Relaxed structures: Mn3Co3GaGe

A uniaxial stress strained Mn3Co3GaGe along [001]. Positive strain is tensile. The atoms and the rest of the lattice relaxed, so that the only stress is the imposed one.

Mn3Co3GaGe (P4mm), -2% uniaxial strain along [001], spin-polarized, relaxed in PBEsol (VASP):
{"group": "P4mm", "cell": {"a": 3.844, "c": 6.158}, "sites": [["Co", "1b", 0.5, 0.5, 0.0056], ["Co", "2c", 0, 0.5, 0.7462], ["Ga", "1a", 0, 0, 0.9862], ["Ge", "1a", 0, 0, 0.5087], ["Mn", "1b", 0.5, 0.5, 0.5088], ["Mn", "2c", 0, 0.5, 0.2492]]}

Mn3Co3GaGe (P4mm), -1% uniaxial strain along [001], spin-polarized, relaxed in PBEsol (VASP):
{"group": "P4mm", "cell": {"a": 3.828, "c": 6.221}, "sites": [["Co", "1b", 0.5, 0.5, 0.0046], ["Co", "2c", 0, 0.5, 0.7462], ["Ga", "1a", 0, 0, 0.9861], ["Ge", "1a", 0, 0, 0.5089], ["Mn", "1b", 0.5, 0.5, 0.5094], ["Mn", "2c", 0, 0.5, 0.2493]]}

Mn3Co3GaGe (P4mm), +1% uniaxial strain along [001], spin-polarized, relaxed in PBEsol (VASP):
{"group": "P4mm", "cell": {"a": 3.795, "c": 6.346}, "sites": [["Co", "1b", 0.5, 0.5, 0.003], ["Co", "2c", 0, 0.5, 0.7461], ["Ga", "1a", 0, 0, 0.9862], ["Ge", "1a", 0, 0, 0.5091], ["Mn", "1b", 0.5, 0.5, 0.5104], ["Mn", "2c", 0, 0.5, 0.2495]]}

Mn3Co3GaGe (P4mm), +2% uniaxial strain along [001], spin-polarized, relaxed in PBEsol (VASP):
{"group": "P4mm", "cell": {"a": 3.779, "c": 6.409}, "sites": [["Co", "1b", 0.5, 0.5, 0.0023], ["Co", "2c", 0, 0.5, 0.7461], ["Ga", "1a", 0, 0, 0.9863], ["Ge", "1a", 0, 0, 0.509], ["Mn", "1b", 0.5, 0.5, 0.5107], ["Mn", "2c", 0, 0.5, 0.2497]]}

Mn3Co3GaGe (P4mm), +2% uniaxial strain along [001], other dimensions held, spin-polarized, relaxed in PBEsol (VASP):
{"group": "P4mm", "cell": {"a": 3.811, "c": 6.409}, "sites": [["Co", "1b", 0.5, 0.5, 0.0024], ["Co", "2c", 0, 0.5, 0.746], ["Ga", "1a", 0, 0, 0.9859], ["Ge", "1a", 0, 0, 0.5093], ["Mn", "1b", 0.5, 0.5, 0.5112], ["Mn", "2c", 0, 0.5, 0.2496]]}
